Relaxed structures: Sc2GaAlN4

In Sc2GaAlN4, one Ga atom in 4 was replaced by B, Zn or Cd. All runs used one cell of 32 atoms, in which the atoms and the lattice relaxed.

Sc2GaAlN4 (Pm), relaxed in HSE06:
{"group": "Pm", "cell": {"a": 4.57, "b": 3.28, "c": 6.693, "beta": 90.06}, "sites": [["Al", "1b", 0.494, 0.5, 0.2567], ["Ga", "1a", 0.9954, 0, 0.4897], ["N", "1a", 0.7194, 0, 0.2639], ["N", "1a", 0.7742, 0, 0.7422], ["N", "1b", 0.2381, 0.5, 0.4799], ["N", "1b", 0.2766, 0.5, 0.0141], ["Sc", "1a", 0.0017, 0, 0.013], ["Sc", "1b", 0.5005, 0.5, 0.7405]]}

Sc2GaAlN4 (Pm), relaxed in PBEsol:
{"group": "Pm", "cell": {"a": 4.555, "b": 3.274, "c": 6.691, "beta": 90.07}, "sites": [["Al", "1b", 0.4949, 0.5, 0.2566], ["Ga", "1a", 0.996, 0, 0.4901], ["N", "1a", 0.7205, 0, 0.2635], ["N", "1a", 0.7735, 0, 0.7424], ["N", "1b", 0.2387, 0.5, 0.4806], ["N", "1b", 0.2759, 0.5, 0.0136], ["Sc", "1a", 0.0009, 0, 0.0121], ["Sc", "1b", 0.4995, 0.5, 0.7411]]}

B substituting for Ga in Sc2GaAlN4 (Pm), 1 in 4, relaxed in HSE06:
32
Lattice="-4.4492 6.4786 -0.0022 -4.4492 -6.4786 -0.0022 -4.4461 0 6.6901" pbc="T T T"
N -5.456 -3.233 1.711
N -5.474 0 1.726
N -5.456 3.233 1.711
Sc -6.627 -4.897 1.768
Sc -6.738 -1.6 1.777
Sc -6.738 1.6 1.777
Sc -6.627 4.897 1.768
N -9.696 0 1.956
Ga -8.928 -3.168 3.405
B -8.942 0 3.435
Ga -4.472 0 3.409
Ga -8.928 3.168 3.405
N -7.839 -4.821 3.456
N -7.984 -1.384 3.517
N -7.984 1.384 3.517
N -7.839 4.821 3.456
N -10.006 0 4.691
Al -6.658 -4.871 4.911
N -5.726 -3.201 4.894
N -5.726 3.201 4.894
Al -6.658 4.871 4.911
Al -6.74 -1.56 4.96
N -5.655 0 4.951
Al -6.74 1.56 4.96
Sc -8.89 -3.241 6.583
N -12.055 -1.597 6.562
N -7.65 -1.594 6.622
Sc -8.938 0 6.559
N -12.055 1.597 6.562
N -7.65 1.594 6.622
Sc -8.89 3.241 6.583
Sc -4.43 0 6.664

B substituting for Ga in Sc2GaAlN4 (Pm), 1 in 4, relaxed in PBEsol:
32
Lattice="-4.4223 6.4642 -0.0028 -4.4223 -6.4642 -0.0028 -4.4184 0 6.705" pbc="T T T"
N -5.423 -3.226 1.714
N -5.45 0 1.732
N -5.423 3.226 1.714
Sc -6.59 -4.889 1.764
Sc -6.709 -1.6 1.779
Sc -6.709 1.6 1.779
Sc -6.59 4.889 1.764
N -9.63 0 1.96
Ga -8.869 -3.158 3.41
B -8.882 0 3.446
Ga -4.443 0 3.412
Ga -8.869 3.158 3.41
N -7.786 -4.808 3.455
N -7.935 -1.372 3.523
N -7.935 1.372 3.523
N -7.786 4.808 3.455
N -9.937 0 4.7
Al -6.613 -4.863 4.921
N -5.685 -3.193 4.906
N -5.685 3.193 4.906
Al -6.613 4.863 4.921
Al -6.697 -1.557 4.97
N -5.61 0 4.964
Al -6.697 1.557 4.97
Sc -8.842 -3.235 6.601
N -11.979 -1.594 6.577
N -7.607 -1.589 6.64
Sc -8.898 0 6.583
N -11.979 1.594 6.577
N -7.607 1.589 6.64
Sc -8.842 3.235 6.601
Sc -4.408 0 6.685

B substituting for Ga in Sc2GaAlN4 (Pm), 1 in 4, relaxed in r2SCAN:
32
Lattice="-4.4429 6.4808 -0.0035 -4.4429 -6.4808 -0.0035 -4.438 0 6.7142" pbc="T T T"
N -5.443 -3.234 1.72
N -5.466 0 1.737
N -5.443 3.234 1.72
Sc -6.62 -4.9 1.772
Sc -6.736 -1.603 1.783
Sc -6.736 1.603 1.783
Sc -6.62 4.9 1.772
N -9.675 0 1.963
Ga -8.913 -3.171 3.416
Ga -4.466 0 3.419
Ga -8.913 3.171 3.416
N -7.827 -4.824 3.469
N -7.969 -1.387 3.535
B -8.928 0 3.451
N -7.969 1.387 3.535
N -7.827 4.824 3.469
N -9.995 0 4.706
Al -6.647 -4.873 4.926
N -5.718 -3.203 4.907
N -5.718 3.203 4.907
Al -6.647 4.873 4.926
Al -6.726 -1.562 4.976
N -5.647 0 4.962
Al -6.726 1.562 4.976
Sc -8.879 -3.242 6.604
N -12.032 -1.598 6.577
N -7.633 -1.594 6.641
Sc -8.93 0 6.585
N -12.032 1.598 6.577
N -7.633 1.594 6.641
Sc -8.879 3.242 6.604
Sc -4.426 0 6.686

Zn substituting for Ga in Sc2GaAlN4 (Pm), 1 in 4, spin-polarized, relaxed in HSE06:
32
Lattice="-4.5948 6.605 -0.0157 -4.5948 -6.605 -0.0157 -4.5714 0 6.6597" pbc="T T T"
N -10.274 0 1.624
Sc -6.878 -4.953 1.709
N -5.626 -3.304 1.706
Sc -6.863 -1.657 1.715
N -5.606 0 1.693
Sc -6.863 1.657 1.715
N -5.626 3.304 1.706
Sc -6.878 4.953 1.709
Zn -9.057 0 3.209
N -8.096 -4.954 3.445
Ga -9.196 -3.3 3.371
Ga -4.598 0 3.39
Ga -9.196 3.3 3.371
N -8.096 4.954 3.445
N -8.051 -1.713 3.45
N -8.051 1.713 3.45
Al -6.947 -4.887 4.936
N -5.863 -3.302 4.907
Al -6.899 -1.654 4.94
N -5.871 0 4.893
Al -6.899 1.654 4.94
N -5.863 3.302 4.907
Al -6.947 4.887 4.936
N -10.625 0 5.009
Sc -9.157 -3.297 6.568
N -12.496 -1.663 6.552
N -7.901 -1.656 6.559
Sc -9.119 0 6.561
Sc -4.559 0 6.562
N -12.496 1.663 6.552
N -7.901 1.656 6.559
Sc -9.157 3.297 6.568

Zn substituting for Ga in Sc2GaAlN4 (Pm), 1 in 4, spin-polarized, relaxed in PBEsol:
32
Lattice="-4.4782 6.609 -0.0173 -4.4782 -6.609 -0.0173 -4.4536 0 6.7327" pbc="T T T"
N -9.936 0 1.614
Sc -6.677 -4.967 1.716
N -5.485 -3.278 1.721
Sc -6.762 -1.652 1.739
N -5.527 0 1.743
Sc -6.762 1.652 1.739
N -5.485 3.278 1.721
Sc -6.677 4.967 1.716
Ga -4.483 -3.258 3.418
Zn -8.938 0 3.373
Ga -4.487 0 3.414
Ga -4.483 3.258 3.418
N -7.856 -4.981 3.467
N -7.895 -1.718 3.516
N -7.895 1.718 3.516
N -7.856 4.981 3.467
N -5.709 -3.284 4.947
N -5.731 0 4.934
N -5.709 3.284 4.947
Al -6.705 -4.933 4.971
Al -6.738 -1.647 5.009
N -10.209 0 4.988
Al -6.738 1.647 5.009
Al -6.705 4.933 4.971
Sc -8.932 -3.297 6.634
N -12.152 -1.67 6.596
N -7.698 -1.649 6.649
Sc -4.425 0 6.6
N -7.698 1.649 6.649
N -12.152 1.67 6.596
Sc -8.932 3.297 6.634
Sc -8.938 0 6.666

Zn substituting for Ga in Sc2GaAlN4 (Pm), 1 in 4, spin-polarized, relaxed in r2SCAN:
32
Lattice="-4.5444 6.6116 -0.0215 -4.5444 -6.6116 -0.0215 -4.513 0 6.702" pbc="T T T"
N -10.123 0 1.613
Sc -6.792 -4.963 1.708
N -5.558 -3.294 1.714
Sc -6.822 -1.654 1.729
N -5.568 0 1.722
Sc -6.822 1.654 1.729
N -5.558 3.294 1.714
Sc -6.792 4.963 1.708
Zn -9.038 0 3.31
Ga -9.092 -3.327 3.383
Ga -4.546 0 3.406
Ga -9.092 3.327 3.383
N -7.988 -4.97 3.461
N -7.992 -1.711 3.491
N -7.992 1.711 3.491
N -7.988 4.97 3.461
Al -6.826 -4.916 4.948
N -5.795 -3.293 4.924
N -5.809 0 4.912
N -5.795 3.293 4.924
Al -6.826 4.916 4.948
Al -6.824 -1.652 4.973
N -10.416 0 4.971
Al -6.824 1.652 4.973
Sc -9.05 -3.302 6.596
N -12.326 -1.664 6.565
N -7.804 -1.655 6.599
Sc -9.04 0 6.607
Sc -4.492 0 6.586
N -12.326 1.664 6.565
N -7.804 1.655 6.599
Sc -9.05 3.302 6.596

Cd substituting for Ga in Sc2GaAlN4 (Pm), 1 in 4, spin-polarized, relaxed in HSE06:
32
Lattice="-4.6182 6.6505 -0.0244 -4.6182 -6.6505 -0.0244 -4.5828 0 6.6705" pbc="T T T"
N -1.197 0 1.53
Sc -6.934 -4.969 1.683
N -5.641 -3.33 1.703
Sc -6.873 -1.677 1.696
N -5.626 0 1.699
Sc -6.873 1.677 1.696
N -5.641 3.33 1.703
Sc -6.934 4.969 1.683
Cd -9.153 0 3.25
Ga -9.233 -3.361 3.367
N -8.012 -1.849 3.436
Ga -4.615 0 3.394
N -8.012 1.849 3.436
Ga -9.233 3.361 3.367
N -8.125 -5.012 3.452
N -8.125 5.012 3.452
N -5.869 -3.338 4.924
Al -6.913 -1.69 4.949
N -5.91 0 4.885
Al -6.913 1.69 4.949
N -5.869 3.338 4.924
Al -6.976 -4.919 4.952
Al -6.976 4.919 4.952
N -10.694 0 5.069
N -7.946 -1.68 6.55
Sc -4.573 0 6.539
N -7.946 1.68 6.55
Sc -9.188 -3.326 6.572
N -12.555 -1.675 6.556
Sc -9.144 0 6.588
N -12.555 1.675 6.556
Sc -9.188 3.326 6.572

Cd substituting for Ga in Sc2GaAlN4 (Pm), 1 in 4, spin-polarized, relaxed in PBEsol:
32
Lattice="-4.6108 6.6064 -0.0161 -4.6108 -6.6064 -0.0161 -4.5875 0 6.6753" pbc="T T T"
N -1.178 0 1.518
Sc -6.925 -4.937 1.689
N -5.641 -3.3 1.71
Sc -6.886 -1.658 1.696
N -5.642 0 1.712
Sc -6.886 1.658 1.696
N -5.641 3.3 1.71
Sc -6.925 4.937 1.689
Cd -9.21 0 3.319
Ga -4.62 -3.254 3.396
Ga -4.623 0 3.394
Ga -4.62 3.254 3.396
N -8.109 -4.987 3.459
N -8.003 -1.843 3.451
N -8.003 1.843 3.451
N -8.109 4.987 3.459
N -5.867 -3.317 4.924
N -5.907 0 4.894
N -5.867 3.317 4.924
Al -6.941 -4.934 4.968
Al -6.906 -1.674 4.975
Al -6.906 1.674 4.975
Al -6.941 4.934 4.968
N -10.601 0 5.056
Sc -4.57 0 6.546
Sc -9.191 -3.304 6.585
N -12.552 -1.671 6.573
N -7.945 -1.669 6.568
Sc -9.169 0 6.594
N -12.552 1.671 6.573
N -7.945 1.669 6.568
Sc -9.191 3.304 6.585

Cd substituting for Ga in Sc2GaAlN4 (Pm), 1 in 4, spin-polarized, relaxed in r2SCAN:
32
Lattice="-4.6045 6.6542 -0.0261 -4.6045 -6.6542 -0.0261 -4.5668 0 6.6933" pbc="T T T"
N -1.183 0 1.524
Sc -6.915 -4.973 1.683
N -5.621 -3.329 1.712
Sc -6.863 -1.676 1.703
N -5.612 0 1.715
Sc -6.863 1.676 1.703
N -5.621 3.329 1.712
Sc -6.915 4.973 1.683
Cd -9.155 0 3.286
Ga -9.204 -3.372 3.377
Ga -4.6 0 3.406
Ga -9.204 3.372 3.377
N -8.095 -5.018 3.466
N -7.996 -1.851 3.455
N -7.996 1.851 3.455
N -8.095 5.018 3.466
N -5.852 -3.337 4.934
N -5.896 0 4.896
N -5.852 3.337 4.934
Al -6.937 -4.935 4.964
Al -6.891 -1.69 4.967
Al -6.891 1.69 4.967
Al -6.937 4.935 4.964
N -10.638 0 5.071
Sc -9.161 -3.329 6.59
N -12.505 -1.679 6.569
N -7.918 -1.68 6.568
Sc -9.129 0 6.607
Sc -4.551 0 6.553
N -12.505 1.679 6.569
N -7.918 1.68 6.568
Sc -9.161 3.329 6.59
